Relaxed structures: BaBiO3

Hydrostatic pressure was applied to BaBiO3. The atoms and the lattice relaxed at each pressure.

BaBiO3 (Pm-3m), unstable to distortion according to a learned potential, relaxed in r2SCAN (VASP):
{"group": "Pm-3m", "cell": {"a": 4.375}, "sites": [["Ba", "1a", 0, 0, 0], ["Bi", "1b", 0.5, 0.5, 0.5], ["O", "3c", 0, 0.5, 0.5]]}

BaBiO3 (Pm-3m), unstable to distortion according to a learned potential, relaxed in LDA (GPAW):
{"group": "Pm-3m", "cell": {"a": 4.31}, "sites": [["Ba", "1a", 0, 0, 0], ["Bi", "1b", 0.5, 0.5, 0.5], ["O", "3c", 0, 0.5, 0.5]]}

BaBiO3 (Pm-3m), unstable to distortion according to a learned potential, relaxed in OFR2 (VASP):
{"group": "Pm-3m", "cell": {"a": 4.36}, "sites": [["Ba", "1a", 0, 0, 0], ["Bi", "1b", 0.5, 0.5, 0.5], ["O", "3c", 0, 0.5, 0.5]]}

BaBiO3 (Pm-3m), unstable to distortion according to a learned potential, relaxed in LAK (VASP):
{"group": "Pm-3m", "cell": {"a": 4.412}, "sites": [["Ba", "1a", 0, 0, 0], ["Bi", "1b", 0.5, 0.5, 0.5], ["O", "3c", 0, 0.5, 0.5]]}

BaBiO3 (Pm-3m), unstable to distortion according to a learned potential, relaxed in WC (SIESTA):
{"group": "Pm-3m", "cell": {"a": 4.385}, "sites": [["Ba", "1a", 0, 0, 0], ["Bi", "1b", 0.5, 0.5, 0.5], ["O", "3c", 0, 0.5, 0.5]]}

BaBiO3 (Pm-3m), at 2 GPa, relaxed in r2SCAN (VASP):
{"group": "Pm-3m", "cell": {"a": 4.352}, "sites": [["Ba", "1a", 0, 0, 0], ["Bi", "1b", 0.5, 0.5, 0.5], ["O", "3c", 0, 0.5, 0.5]]}

BaBiO3 (Pm-3m), at 2 GPa, relaxed in PBEsol (VASP):
{"group": "Pm-3m", "cell": {"a": 4.333}, "sites": [["Ba", "1a", 0, 0, 0], ["Bi", "1b", 0.5, 0.5, 0.5], ["O", "3c", 0, 0.5, 0.5]]}

BaBiO3 (Pm-3m), at 2 GPa, relaxed in LDA (GPAW):
{"group": "Pm-3m", "cell": {"a": 4.289}, "sites": [["Ba", "1a", 0, 0, 0], ["Bi", "1b", 0.5, 0.5, 0.5], ["O", "3c", 0, 0.5, 0.5]]}

BaBiO3 (Pm-3m), at 2 GPa, relaxed in OFR2 (VASP):
{"group": "Pm-3m", "cell": {"a": 4.337}, "sites": [["Ba", "1a", 0, 0, 0], ["Bi", "1b", 0.5, 0.5, 0.5], ["O", "3c", 0, 0.5, 0.5]]}

BaBiO3 (Pm-3m), at 2 GPa, relaxed in LAK (VASP):
{"group": "Pm-3m", "cell": {"a": 4.388}, "sites": [["Ba", "1a", 0, 0, 0], ["Bi", "1b", 0.5, 0.5, 0.5], ["O", "3c", 0, 0.5, 0.5]]}

BaBiO3 (Pm-3m), at 2 GPa, relaxed in WC (SIESTA):
{"group": "Pm-3m", "cell": {"a": 4.361}, "sites": [["Ba", "1a", 0, 0, 0], ["Bi", "1b", 0.5, 0.5, 0.5], ["O", "3c", 0, 0.5, 0.5]]}

BaBiO3 (Pm-3m), at 4 GPa, relaxed in r2SCAN (VASP):
{"group": "Pm-3m", "cell": {"a": 4.33}, "sites": [["Ba", "1a", 0, 0, 0], ["Bi", "1b", 0.5, 0.5, 0.5], ["O", "3c", 0, 0.5, 0.5]]}

BaBiO3 (Pm-3m), at 4 GPa, relaxed in PBEsol (VASP):
{"group": "Pm-3m", "cell": {"a": 4.312}, "sites": [["Ba", "1a", 0, 0, 0], ["Bi", "1b", 0.5, 0.5, 0.5], ["O", "3c", 0, 0.5, 0.5]]}

BaBiO3 (Pm-3m), at 4 GPa, relaxed in LDA (GPAW):
{"group": "Pm-3m", "cell": {"a": 4.27}, "sites": [["Ba", "1a", 0, 0, 0], ["Bi", "1b", 0.5, 0.5, 0.5], ["O", "3c", 0, 0.5, 0.5]]}

BaBiO3 (Pm-3m), at 4 GPa, relaxed in OFR2 (VASP):
{"group": "Pm-3m", "cell": {"a": 4.315}, "sites": [["Ba", "1a", 0, 0, 0], ["Bi", "1b", 0.5, 0.5, 0.5], ["O", "3c", 0, 0.5, 0.5]]}

BaBiO3 (Pm-3m), at 4 GPa, relaxed in LAK (VASP):
{"group": "Pm-3m", "cell": {"a": 4.366}, "sites": [["Ba", "1a", 0, 0, 0], ["Bi", "1b", 0.5, 0.5, 0.5], ["O", "3c", 0, 0.5, 0.5]]}

BaBiO3 (Pm-3m), at 4 GPa, relaxed in WC (SIESTA):
{"group": "Pm-3m", "cell": {"a": 4.338}, "sites": [["Ba", "1a", 0, 0, 0], ["Bi", "1b", 0.5, 0.5, 0.5], ["O", "3c", 0, 0.5, 0.5]]}

BaBiO3 (Pm-3m), at 6 GPa, relaxed in r2SCAN (VASP):
{"group": "Pm-3m", "cell": {"a": 4.31}, "sites": [["Ba", "1a", 0, 0, 0], ["Bi", "1b", 0.5, 0.5, 0.5], ["O", "3c", 0, 0.5, 0.5]]}

BaBiO3 (Pm-3m), at 6 GPa, relaxed in PBEsol (VASP):
{"group": "Pm-3m", "cell": {"a": 4.292}, "sites": [["Ba", "1a", 0, 0, 0], ["Bi", "1b", 0.5, 0.5, 0.5], ["O", "3c", 0, 0.5, 0.5]]}

BaBiO3 (Pm-3m), at 6 GPa, relaxed in LDA (GPAW):
{"group": "Pm-3m", "cell": {"a": 4.251}, "sites": [["Ba", "1a", 0, 0, 0], ["Bi", "1b", 0.5, 0.5, 0.5], ["O", "3c", 0, 0.5, 0.5]]}

BaBiO3 (Pm-3m), at 6 GPa, relaxed in OFR2 (VASP):
{"group": "Pm-3m", "cell": {"a": 4.295}, "sites": [["Ba", "1a", 0, 0, 0], ["Bi", "1b", 0.5, 0.5, 0.5], ["O", "3c", 0, 0.5, 0.5]]}

BaBiO3 (Pm-3m), at 6 GPa, relaxed in LAK (VASP):
{"group": "Pm-3m", "cell": {"a": 4.346}, "sites": [["Ba", "1a", 0, 0, 0], ["Bi", "1b", 0.5, 0.5, 0.5], ["O", "3c", 0, 0.5, 0.5]]}

BaBiO3 (Pm-3m), at 6 GPa, relaxed in WC (SIESTA):
{"group": "Pm-3m", "cell": {"a": 4.318}, "sites": [["Ba", "1a", 0, 0, 0], ["Bi", "1b", 0.5, 0.5, 0.5], ["O", "3c", 0, 0.5, 0.5]]}
